Relaxed structures: Ga4AlP4As

Biaxial strain was applied to Ga4AlP4As in the (010) plane. Positive strain is tensile. Indices refer to the conventional cell of the ordered crystal (Imm2). On the tetragonal axes of the simpler crystal in which Al and Ga aren't told apart, (010) is of the type {100}. The atoms and the rest of the lattice relaxed, so that the only stress is the imposed one.

Ga4AlP4As (Imm2), relaxed in BEEF-vdW (VASP):
{"group": "Imm2", "cell": {"a": 3.936, "b": 3.937, "c": 27.801}, "sites": [["Al", "2a", 0, 0, 0.8017], ["As", "2b", 0, 0.5, 0.1502], ["Ga", "2a", 0, 0, 0.2034], ["Ga", "2a", 0, 0, 0.3998], ["Ga", "2a", 0, 0, 0.5969], ["Ga", "2a", 0, 0, 0.9982], ["P", "2b", 0, 0.5, 0.3502], ["P", "2b", 0, 0.5, 0.5476], ["P", "2b", 0, 0.5, 0.753], ["P", "2b", 0, 0.5, 0.949]]}

Ga4AlP4As (Imm2), -1.6% biaxial strain in the (010) plane, relaxed in r2SCAN (our DFT code):
{"group": "Imm2", "cell": {"a": 3.828, "b": 3.926, "c": 27.037}, "sites": [["Al", "2a", 0, 0, 0.8011], ["As", "2b", 0, 0.5, 0.1502], ["Ga", "2a", 0, 0, 0.2023], ["Ga", "2a", 0, 0, 0.3999], ["Ga", "2a", 0, 0, 0.5967], ["Ga", "2a", 0, 0, 0.9983], ["P", "2b", 0, 0.5, 0.3512], ["P", "2b", 0, 0.5, 0.5482], ["P", "2b", 0, 0.5, 0.7524], ["P", "2b", 0, 0.5, 0.9498]]}

Ga4AlP4As (Imm2), -1.6% biaxial strain in the (010) plane, relaxed in PBEsol (our DFT code):
{"group": "Imm2", "cell": {"a": 3.82, "b": 3.921, "c": 26.976}, "sites": [["Al", "2b", 0, 0.5, 0.8011], ["As", "2a", 0, 0, 0.1502], ["Ga", "2b", 0, 0.5, 0.2023], ["Ga", "2b", 0, 0.5, 0.3999], ["Ga", "2b", 0, 0.5, 0.5965], ["Ga", "2b", 0, 0.5, 0.9982], ["P", "2a", 0, 0, 0.3514], ["P", "2a", 0, 0, 0.5482], ["P", "2a", 0, 0, 0.7525], ["P", "2a", 0, 0, 0.9498]]}

Ga4AlP4As (Imm2), -1.6% biaxial strain in the (010) plane, relaxed in BEEF-vdW (VASP):
{"group": "Imm2", "cell": {"a": 3.873, "b": 3.971, "c": 27.357}, "sites": [["Al", "2a", 0, 0, 0.8013], ["As", "2b", 0, 0.5, 0.1505], ["Ga", "2a", 0, 0, 0.2031], ["Ga", "2a", 0, 0, 0.3995], ["Ga", "2a", 0, 0, 0.5965], ["Ga", "2a", 0, 0, 0.9979], ["P", "2b", 0, 0.5, 0.3506], ["P", "2b", 0, 0.5, 0.5479], ["P", "2b", 0, 0.5, 0.7534], ["P", "2b", 0, 0.5, 0.9494]]}

Ga4AlP4As (Imm2), -0.8% biaxial strain in the (010) plane, relaxed in r2SCAN (our DFT code):
{"group": "Imm2", "cell": {"a": 3.859, "b": 3.907, "c": 27.256}, "sites": [["Al", "2b", 0, 0.5, 0.8013], ["As", "2a", 0, 0, 0.15], ["Ga", "2b", 0, 0.5, 0.2024], ["Ga", "2b", 0, 0.5, 0.4001], ["Ga", "2b", 0, 0.5, 0.5969], ["Ga", "2b", 0, 0.5, 0.9985], ["P", "2a", 0, 0, 0.351], ["P", "2a", 0, 0, 0.5481], ["P", "2a", 0, 0, 0.7522], ["P", "2a", 0, 0, 0.9496]]}

Ga4AlP4As (Imm2), -0.8% biaxial strain in the (010) plane, relaxed in PBEsol (our DFT code):
{"group": "Imm2", "cell": {"a": 3.852, "b": 3.901, "c": 27.195}, "sites": [["Al", "2a", 0, 0, 0.8013], ["As", "2b", 0, 0.5, 0.15], ["Ga", "2a", 0, 0, 0.2025], ["Ga", "2a", 0, 0, 0.4001], ["Ga", "2a", 0, 0, 0.5967], ["Ga", "2a", 0, 0, 0.9984], ["P", "2b", 0, 0.5, 0.3511], ["P", "2b", 0, 0.5, 0.548], ["P", "2b", 0, 0.5, 0.7522], ["P", "2b", 0, 0.5, 0.9497]]}

Ga4AlP4As (Imm2), -0.8% biaxial strain in the (010) plane, relaxed in BEEF-vdW (VASP):
{"group": "Imm2", "cell": {"a": 3.905, "b": 3.953, "c": 27.579}, "sites": [["Al", "2a", 0, 0, 0.8015], ["As", "2b", 0, 0.5, 0.1503], ["Ga", "2a", 0, 0, 0.2032], ["Ga", "2a", 0, 0, 0.3996], ["Ga", "2a", 0, 0, 0.5967], ["Ga", "2a", 0, 0, 0.9981], ["P", "2b", 0, 0.5, 0.3504], ["P", "2b", 0, 0.5, 0.5477], ["P", "2b", 0, 0.5, 0.7532], ["P", "2b", 0, 0.5, 0.9492]]}

Ga4AlP4As (Imm2), +0.8% biaxial strain in the (010) plane, relaxed in r2SCAN (our DFT code):
{"group": "Imm2", "cell": {"a": 3.875, "b": 3.921, "c": 27.696}, "sites": [["Al", "2b", 0, 0.5, 0.1984], ["As", "2a", 0, 0, 0.3503], ["Ga", "2b", 0, 0.5, 0.0012], ["Ga", "2b", 0, 0.5, 0.4027], ["Ga", "2b", 0, 0.5, 0.5996], ["Ga", "2b", 0, 0.5, 0.7973], ["P", "2a", 0, 0, 0.1494], ["P", "2a", 0, 0, 0.5507], ["P", "2a", 0, 0, 0.7481], ["P", "2a", 0, 0, 0.9522]]}

Ga4AlP4As (Imm2), +0.8% biaxial strain in the (010) plane, relaxed in PBEsol (our DFT code):
{"group": "Imm2", "cell": {"a": 3.866, "b": 3.914, "c": 27.634}, "sites": [["Al", "2b", 0, 0.5, 0.1983], ["As", "2a", 0, 0, 0.3504], ["Ga", "2b", 0, 0.5, 0.0012], ["Ga", "2b", 0, 0.5, 0.4028], ["Ga", "2b", 0, 0.5, 0.5995], ["Ga", "2b", 0, 0.5, 0.7972], ["P", "2a", 0, 0, 0.1492], ["P", "2a", 0, 0, 0.5507], ["P", "2a", 0, 0, 0.7482], ["P", "2a", 0, 0, 0.9523]]}

Ga4AlP4As (Imm2), +0.8% biaxial strain in the (010) plane, relaxed in BEEF-vdW (VASP):
{"group": "Imm2", "cell": {"a": 3.921, "b": 3.968, "c": 28.024}, "sites": [["Al", "2b", 0, 0.5, 0.1982], ["As", "2a", 0, 0, 0.35], ["Ga", "2b", 0, 0.5, 0.0016], ["Ga", "2b", 0, 0.5, 0.4029], ["Ga", "2b", 0, 0.5, 0.6001], ["Ga", "2b", 0, 0.5, 0.7964], ["P", "2a", 0, 0, 0.1499], ["P", "2a", 0, 0, 0.5512], ["P", "2a", 0, 0, 0.7471], ["P", "2a", 0, 0, 0.9526]]}

Ga4AlP4As (Imm2), +1.6% biaxial strain in the (010) plane, relaxed in r2SCAN (our DFT code):
{"group": "Imm2", "cell": {"a": 3.86, "b": 3.952, "c": 27.916}, "sites": [["Al", "2b", 0, 0.5, 0.1983], ["As", "2a", 0, 0, 0.3505], ["Ga", "2b", 0, 0.5, 0.0011], ["Ga", "2b", 0, 0.5, 0.4026], ["Ga", "2b", 0, 0.5, 0.5995], ["Ga", "2b", 0, 0.5, 0.7972], ["P", "2a", 0, 0, 0.1495], ["P", "2a", 0, 0, 0.5508], ["P", "2a", 0, 0, 0.7483], ["P", "2a", 0, 0, 0.9523]]}

Ga4AlP4As (Imm2), +1.6% biaxial strain in the (010) plane, relaxed in PBEsol (our DFT code):
{"group": "Imm2", "cell": {"a": 3.85, "b": 3.945, "c": 27.853}, "sites": [["Al", "2a", 0, 0, 0.1982], ["As", "2b", 0, 0.5, 0.3505], ["Ga", "2a", 0, 0, 0.0011], ["Ga", "2a", 0, 0, 0.4027], ["Ga", "2a", 0, 0, 0.5994], ["Ga", "2a", 0, 0, 0.7971], ["P", "2b", 0, 0.5, 0.1494], ["P", "2b", 0, 0.5, 0.5508], ["P", "2b", 0, 0.5, 0.7484], ["P", "2b", 0, 0.5, 0.9525]]}

Ga4AlP4As (Imm2), +1.6% biaxial strain in the (010) plane, relaxed in BEEF-vdW (VASP):
{"group": "Imm2", "cell": {"a": 3.907, "b": 3.999, "c": 28.246}, "sites": [["Al", "2b", 0, 0.5, 0.1981], ["As", "2a", 0, 0, 0.3501], ["Ga", "2b", 0, 0.5, 0.0015], ["Ga", "2b", 0, 0.5, 0.4028], ["Ga", "2b", 0, 0.5, 0.6], ["Ga", "2b", 0, 0.5, 0.7963], ["P", "2a", 0, 0, 0.1501], ["P", "2a", 0, 0, 0.5513], ["P", "2a", 0, 0, 0.7472], ["P", "2a", 0, 0, 0.9527]]}

Ga4AlP4As (Imm2), +1.6% biaxial strain in the (010) plane, other dimensions held, relaxed in r2SCAN (our DFT code):
{"group": "Imm2", "cell": {"a": 3.89, "b": 3.952, "c": 27.916}, "sites": [["Al", "2b", 0, 0.5, 0.1984], ["As", "2a", 0, 0, 0.3504], ["Ga", "2b", 0, 0.5, 0.0012], ["Ga", "2b", 0, 0.5, 0.4027], ["Ga", "2b", 0, 0.5, 0.5996], ["Ga", "2b", 0, 0.5, 0.7972], ["P", "2a", 0, 0, 0.1494], ["P", "2a", 0, 0, 0.5507], ["P", "2a", 0, 0, 0.7482], ["P", "2a", 0, 0, 0.9522]]}

Ga4AlP4As (Imm2), +1.6% biaxial strain in the (010) plane, other dimensions held, relaxed in PBEsol (our DFT code):
{"group": "Imm2", "cell": {"a": 3.883, "b": 3.945, "c": 27.853}, "sites": [["Al", "2a", 0, 0, 0.1983], ["As", "2b", 0, 0.5, 0.3504], ["Ga", "2a", 0, 0, 0.0012], ["Ga", "2a", 0, 0, 0.4028], ["Ga", "2a", 0, 0, 0.5995], ["Ga", "2a", 0, 0, 0.7972], ["P", "2b", 0, 0.5, 0.1493], ["P", "2b", 0, 0.5, 0.5507], ["P", "2b", 0, 0.5, 0.7482], ["P", "2b", 0, 0.5, 0.9524]]}

Ga4AlP4As (Imm2), +1.6% biaxial strain in the (010) plane, other dimensions held, relaxed in BEEF-vdW (VASP):
{"group": "Imm2", "cell": {"a": 3.937, "b": 3.999, "c": 28.246}, "sites": [["Al", "2b", 0, 0.5, 0.1982], ["As", "2a", 0, 0, 0.35], ["Ga", "2b", 0, 0.5, 0.0016], ["Ga", "2b", 0, 0.5, 0.4028], ["Ga", "2b", 0, 0.5, 0.6001], ["Ga", "2b", 0, 0.5, 0.7964], ["P", "2a", 0, 0, 0.15], ["P", "2a", 0, 0, 0.5512], ["P", "2a", 0, 0, 0.7471], ["P", "2a", 0, 0, 0.9526]]}
